Computed properties of CsIn2P (I41/amd)

CsIn2P was derived from CsAu2P (I41/amd) by replacing Au by In.

VASP relaxed the cell in r2SCAN, with PBE PAW potentials (P, In_d, Cs_sv), a 500 eV cutoff, Gaussian smearing of 0.1 eV. That geometry also served for the hybrid HSE06 (VASP). A copy was also relaxed with PBEsol (VASP) and the machine-learned potential MACE-MPA-0.

Computing times, on virtual CPUs of a shared Intel Xeon server
Method | k-points | One run
r2SCAN (VASP) | 7×7×7 | 5.4 min on 16 CPUs
PBEsol (VASP) | 7×7×7 | 3.8 min on 4 CPUs
HSE06 (VASP) | 6×6×6 | 31 min on 16 CPUs
MACE-MPA-0 | n/a | under 1 s on 1 CPU
One run is the wall time to compute the 8-atom cell from scratch, at fixed geometry with those k-points, plus any analysis of its bands, orbitals and charges, which differs between methods. HSE06 (VASP) takes its exact exchange from every second k-point along each axis.

The cell's proportions changed by 28% as it relaxed. A machine-learned potential finds that this structure, once disturbed, distorts and gains at least 382 meV per atom. The formation energy's elemental references include orthorhombic P. HSE06 tends to make a metal's bands too wide and its moments too large, so a GGA is often nearer to measurement. The density of states is a broadened average over interpolated bands, and can be 20% or more from the value at the Fermi level itself.

Method | Formation energy (eV/atom) | Volume per atom (Å³) | Density of states at E_F (states/eV per atom)
r2SCAN | 0.252 | 46.93 | 0.66
HSE06 | n/a | n/a | 0.55
PBEsol | 0.312 | 45.17 | 0.69
MACE-MPA-0 | 0.312 | 52.09 | n/a

It has no band gap in r2SCAN, and the states at the Fermi level are mainly In p and P p. It has none in HSE06 either.

At 0 K, MACE-MPA-0 finds it unstable, with imaginary vibration at the zone centre (down to 136i cm⁻¹). In r2SCAN it is unstable against its elements.

The crystal is tetragonal, I41/amd (No. 141, origin choice 1), with a = 9.851 Å, c = 7.738 Å. Its sites are P 4a (0, 0, 0); Cs 4b (0, 0, 1/2); In 8c (0, 1/4, 0.125).